Relaxed structures: NaNbS2

In NaNbS2, every S atom was replaced by O, Se or Te. Each began in the structure of NaNbS2, and the atoms and the lattice relaxed within its symmetry.

NaNbS2 (P-6m2), relaxed in LAK (VASP):
{"group": "P-6m2", "cell": {"a": 3.46, "c": 7.141}, "sites": [["Na", "1a", 0, 0, 0], ["Nb", "1b", 0, 0, 0.5], ["S", "2h", "1/3", "2/3", 0.2785]]}

NaNbS2 (P-6m2), relaxed in HISS+SOC (our DFT code):
{"group": "P-6m2", "cell": {"a": 3.376, "c": 7.146}, "sites": [["Na", "1a", 0, 0, 0], ["Nb", "1b", 0, 0, 0.5], ["S", "2h", "1/3", "2/3", 0.2842]]}

NaNbS2 (P-6m2), relaxed in vdW-DF-cx (SIESTA):
{"group": "P-6m2", "cell": {"a": 3.389, "c": 7.213}, "sites": [["Na", "1a", 0, 0, 0], ["Nb", "1b", 0, 0, 0.5], ["S", "2h", "1/3", "2/3", 0.2834]]}

NaNbO2 (P-6m2), relaxed in HSE06 (our DFT code):
{"group": "P-6m2", "cell": {"a": 2.927, "c": 5.95}, "sites": [["Na", "1a", 0, 0, 0], ["Nb", "1b", 0, 0, 0.5], ["O", "2h", "1/3", "2/3", 0.2807]]}

NaNbO2 (P-6m2), relaxed in PBEsol (GPAW):
{"group": "P-6m2", "cell": {"a": 2.924, "c": 5.95}, "sites": [["Na", "1a", 0, 0, 0], ["Nb", "1b", 0, 0, 0.5], ["O", "2h", "1/3", "2/3", 0.2807]]}

NaNbO2 (P-6m2), relaxed in r2SCAN (our DFT code):
{"group": "P-6m2", "cell": {"a": 2.938, "c": 5.951}, "sites": [["Na", "1a", 0, 0, 0], ["Nb", "1b", 0, 0, 0.5], ["O", "2h", "1/3", "2/3", 0.2786]]}

NaNbO2 (P-6m2), relaxed in LAK (VASP):
{"group": "P-6m2", "cell": {"a": 2.984, "c": 5.983}, "sites": [["Na", "1a", 0, 0, 0], ["Nb", "1b", 0, 0, 0.5], ["O", "2h", "1/3", "2/3", 0.2744]]}

NaNbO2 (P-6m2), relaxed in HISS+SOC (our DFT code):
{"group": "P-6m2", "cell": {"a": 2.918, "c": 5.936}, "sites": [["Na", "1a", 0, 0, 0], ["Nb", "1b", 0, 0, 0.5], ["O", "2h", "1/3", "2/3", 0.2812]]}

NaNbSe2 (P-6m2), relaxed in PBEsol (GPAW):
{"group": "P-6m2", "cell": {"a": 3.507, "c": 7.528}, "sites": [["Na", "1a", 0, 0, 0], ["Nb", "1b", 0, 0, 0.5], ["Se", "2h", "1/3", "2/3", 0.2827]]}

NaNbSe2 (P-6m2), relaxed in r2SCAN (our DFT code):
{"group": "P-6m2", "cell": {"a": 3.557, "c": 7.51}, "sites": [["Na", "1a", 0, 0, 0], ["Nb", "1b", 0, 0, 0.5], ["Se", "2h", "1/3", "2/3", 0.2811]]}

NaNbSe2 (P-6m2), relaxed in LAK (VASP):
{"group": "P-6m2", "cell": {"a": 3.616, "c": 7.513}, "sites": [["Na", "1a", 0, 0, 0], ["Nb", "1b", 0, 0, 0.5], ["Se", "2h", "1/3", "2/3", 0.278]]}

NaNbSe2 (P-6m2), relaxed in HISS+SOC (our DFT code):
{"group": "P-6m2", "cell": {"a": 3.52, "c": 7.522}, "sites": [["Na", "1a", 0, 0, 0], ["Nb", "1b", 0, 0, 0.5], ["Se", "2h", "1/3", "2/3", 0.2834]]}

NaNbTe2 (P-6m2), relaxed in HSE06 (our DFT code):
{"group": "P-6m2", "cell": {"a": 3.766, "c": 8.205}, "sites": [["Na", "1a", 0, 0, 0], ["Nb", "1b", 0, 0, 0.5], ["Te", "2h", "1/3", "2/3", 0.2857]]}

NaNbTe2 (P-6m2), relaxed in PBEsol (GPAW):
{"group": "P-6m2", "cell": {"a": 3.731, "c": 8.209}, "sites": [["Na", "1a", 0, 0, 0], ["Nb", "1b", 0, 0, 0.5], ["Te", "2h", "1/3", "2/3", 0.2854]]}

NaNbTe2 (P-6m2), relaxed in r2SCAN (our DFT code):
{"group": "P-6m2", "cell": {"a": 3.811, "c": 8.172}, "sites": [["Na", "1a", 0, 0, 0], ["Nb", "1b", 0, 0, 0.5], ["Te", "2h", "1/3", "2/3", 0.284]]}

NaNbTe2 (P-6m2), relaxed in LAK (VASP):
{"group": "P-6m2", "cell": {"a": 3.878, "c": 8.197}, "sites": [["Na", "1a", 0, 0, 0], ["Nb", "1b", 0, 0, 0.5], ["Te", "2h", "1/3", "2/3", 0.2822]]}

NaNbTe2 (P-6m2), relaxed in HISS+SOC (our DFT code):
{"group": "P-6m2", "cell": {"a": 3.763, "c": 8.202}, "sites": [["Na", "1a", 0, 0, 0], ["Nb", "1b", 0, 0, 0.5], ["Te", "2h", "1/3", "2/3", 0.2865]]}

NaNbTe2 (P-6m2), relaxed in vdW-DF-cx (SIESTA):
{"group": "P-6m2", "cell": {"a": 3.791, "c": 8.25}, "sites": [["Na", "1a", 0, 0, 0], ["Nb", "1b", 0, 0, 0.5], ["Te", "2h", "1/3", "2/3", 0.2837]]}

NaNbSe2 (P-6m2), held on the lattice of NaNbS2, relaxed in HSE06 (our DFT code):
{"group": "P-6m2", "cell": {"a": 3.385, "c": 7.155}, "sites": [["Na", "1a", 0, 0, 0], ["Nb", "1b", 0, 0, 0.5], ["Se", "2h", "1/3", "2/3", 0.2712]]}

NaNbSe2 (P-6m2), held on the lattice of NaNbS2, relaxed in PBEsol (GPAW):
{"group": "P-6m2", "cell": {"a": 3.368, "c": 7.147}, "sites": [["Na", "1a", 0, 0, 0], ["Nb", "1b", 0, 0, 0.5], ["Se", "2h", "1/3", "2/3", 0.2707]]}

NaNbSe2 (P-6m2), held on the lattice of NaNbS2, relaxed in r2SCAN (our DFT code):
{"group": "P-6m2", "cell": {"a": 3.41, "c": 7.148}, "sites": [["Na", "1a", 0, 0, 0], ["Nb", "1b", 0, 0, 0.5], ["Se", "2h", "1/3", "2/3", 0.2699]]}

NaNbSe2 (P-6m2), held on the lattice of NaNbS2, relaxed in LAK (VASP):
{"group": "P-6m2", "cell": {"a": 3.46, "c": 7.142}, "sites": [["Na", "1a", 0, 0, 0], ["Nb", "1b", 0, 0, 0.5], ["Se", "2h", "1/3", "2/3", 0.2669]]}

NaNbSe2 (P-6m2), held on the lattice of NaNbS2, relaxed in HISS+SOC (our DFT code):
{"group": "P-6m2", "cell": {"a": 3.376, "c": 7.146}, "sites": [["Na", "1a", 0, 0, 0], ["Nb", "1b", 0, 0, 0.5], ["Se", "2h", "1/3", "2/3", 0.2716]]}
